Relaxed structures: WMoSTe3

Shear strain was applied to WMoSTe3 between [11-20] and [0001]. The strain is the decrease of the right angle between them, in hundredths of a radian. Indices refer to the conventional cell of the ordered crystal (P3m1). Only the atoms relaxed in the strained cells.

WMoSTe3 (P3m1), +1.2% shear strain between [11-20] and [0001], relaxed in rVV10:
6
Lattice="1.7462 0.0105 3.0245 1.7462 0.0105 -3.0245 0.0829 13.8155 0" pbc="T T T"
Mo 1.76 3.566 -1.01
S 1.824 8.662 -1.006
Te 1.806 12.019 -1.006
Te 1.77 1.706 1.006
Te 1.75 5.435 1.006
W 1.816 10.122 1.01

WMoSTe3 (P3m1), +2.4% shear strain between [11-20] and [0001], relaxed in rVV10:
6
Lattice="1.7462 0.021 3.0245 1.7462 0.021 -3.0245 0.1658 13.8155 0" pbc="T T T"
Mo 1.772 3.576 -1.017
S 1.903 8.674 -0.999
Te 1.868 12.03 -0.999
Te 1.792 1.715 0.999
Te 1.752 5.444 0.999
W 1.888 10.134 1.017

WMoSTe3 (P3m1), +3.6% shear strain between [11-20] and [0001], relaxed in rVV10:
6
Lattice="1.7462 0.0314 3.0245 1.7462 0.0314 -3.0245 0.2486 13.8155 0" pbc="T T T"
Mo 1.783 3.585 -1.028
S 1.984 8.686 -0.987
Te 1.931 12.041 -0.988
Te 1.812 1.725 0.988
Te 1.753 5.453 0.987
W 1.961 10.145 1.028
